Relaxed structures: Mg4STe3

In Mg4STe3, a fraction x of the Mg atoms was replaced by Zn. Every composition used one cell of 8 atoms with 4 of these sites, and the atoms and the lattice relaxed.

Mg4STe3 (Pmm2), relaxed in MS0 (VASP):
{"group": "Pmm2", "cell": {"a": 4.43, "b": 8.919, "c": 6.221}, "sites": [["Mg", "1a", 0, 0, 0.9929], ["Mg", "1b", 0, 0.5, 0.0551], ["Mg", "2h", 0.5, 0.2742, 0.4901], ["S", "1d", 0.5, 0.5, 0.2573], ["Te", "1c", 0.5, 0, 0.2624], ["Te", "2g", 0, 0.2645, 0.7595]]}

Mg3ZnSTe3 (Pmm2), relaxed in PBEsol (our DFT code):
{"group": "Pmm2", "cell": {"a": 4.339, "b": 8.7, "c": 6.153}, "sites": [["Mg", "1b", 0, 0.5, 0.0566], ["Mg", "2h", 0.5, 0.2677, 0.4907], ["S", "1d", 0.5, 0.5, 0.2617], ["Te", "1c", 0.5, 0, 0.239], ["Te", "2g", 0, 0.2547, 0.7671], ["Zn", "1a", 0, 0, 0.994]]}

Mg2Zn2STe3 (Pmm2), relaxed in MS0 (VASP):
{"group": "Pmm2", "cell": {"a": 4.303, "b": 8.713, "c": 6.057}, "sites": [["Mg", "2h", 0.5, 0.2743, 0.4887], ["S", "1d", 0.5, 0.5, 0.2476], ["Te", "1c", 0.5, 0, 0.2491], ["Te", "2g", 0, 0.2607, 0.7764], ["Zn", "1a", 0, 0, 0.9968], ["Zn", "1b", 0, 0.5, 0.0432]]}

MgZn3STe3 (Pmm2), relaxed in PBEsol (our DFT code):
{"group": "Pmm2", "cell": {"a": 4.249, "b": 8.397, "c": 5.966}, "sites": [["Mg", "1b", 0, 0.5, 0.0642], ["S", "1d", 0.5, 0.5, 0.2771], ["Te", "1c", 0.5, 0, 0.2492], ["Te", "2g", 0, 0.2568, 0.749], ["Zn", "1a", 0, 0, 0.9908], ["Zn", "2h", 0.5, 0.265, 0.4939]]}

MgZn3STe3 (Pmm2), relaxed in MS0 (VASP):
{"group": "Pmm2", "cell": {"a": 4.241, "b": 8.429, "c": 6.032}, "sites": [["Mg", "1b", 0, 0.5, 0.0603], ["S", "1d", 0.5, 0.5, 0.2737], ["Te", "1c", 0.5, 0, 0.2497], ["Te", "2g", 0, 0.2555, 0.7493], ["Zn", "1a", 0, 0, 0.9934], ["Zn", "2h", 0.5, 0.264, 0.4956]]}

Zn4STe3 (Pmm2), relaxed in MS0 (VASP):
{"group": "Pmm2", "cell": {"a": 4.174, "b": 8.361, "c": 5.945}, "sites": [["S", "1d", 0.5, 0.5, 0.2569], ["Te", "1c", 0.5, 0, 0.2625], ["Te", "2g", 0, 0.2611, 0.7593], ["Zn", "1a", 0, 0, 0.9968], ["Zn", "1b", 0, 0.5, 0.0433], ["Zn", "2h", 0.5, 0.2744, 0.4944]]}
